Orthorhombic Ni4SiGe3 from first principles

The starting structure is that of NiGe (Pnma), with 1/4 of the Ge replaced by Si in one ordered arrangement.

Quantum ESPRESSO relaxed the cell in LDA, with GBRV 1.5 ultrasoft LDA pseudopotentials, cutoffs of 45 Ry for the orbitals and 360 Ry for the density, and Gaussian smearing of 0.1 eV. A copy was also relaxed with the machine-learned potential PET-OMat-S and r2SCAN (VASP).

Computing times, on virtual CPUs of a shared server
Method | k-points | One run
LDA (Quantum ESPRESSO) | 10×3×6 | 3 min on 16 CPUs
r2SCAN (VASP) | 10×3×6 | not given
PET-OMat-S | n/a | under 1 s on 1 CPU
One run is the wall time to compute the 16-atom cell from scratch, at fixed geometry with those k-points, plus any analysis of its bands, orbitals and charges, which differs between methods.

The density of states is a broadened average over interpolated bands, and can be 20% or more from the value at the Fermi level itself. The properties listed below are for a state with no moment on Ni.

Orthorhombic, Pmn21 (No. 31), with a = 3.365 Å, b = 10.489 Å, c = 5.637 Å
Si 2a (0, 0.2821, 0.416)
Ni 2a (0, 0.6254, 0.696), 2a (0, 0.3702, 0.807), 2a (0, 0.8663, 0.816), 2a (0, 0.1234, 0.682)
Ge 2a (0, 0.5303, 0.086), 2a (0, 0.7810, 0.411), 2a (0, 0.0314, 0.087)

Formation energy (eV/atom): LDA gives −0.428, PET-OMat-S gives −0.330
Volume per atom (Å³): LDA gives 12.44, PET-OMat-S gives 13.27, r2SCAN gives 12.94
Bulk modulus (GPa): PET-OMat-S gives 140
Density of states within 0.4 eV of E_F (states/eV per atom): LDA gives 0.29, r2SCAN gives 0.29

It has no band gap in LDA.

At 0 K, PET-OMat-S finds no imaginary vibration in a supercell of 32 atoms.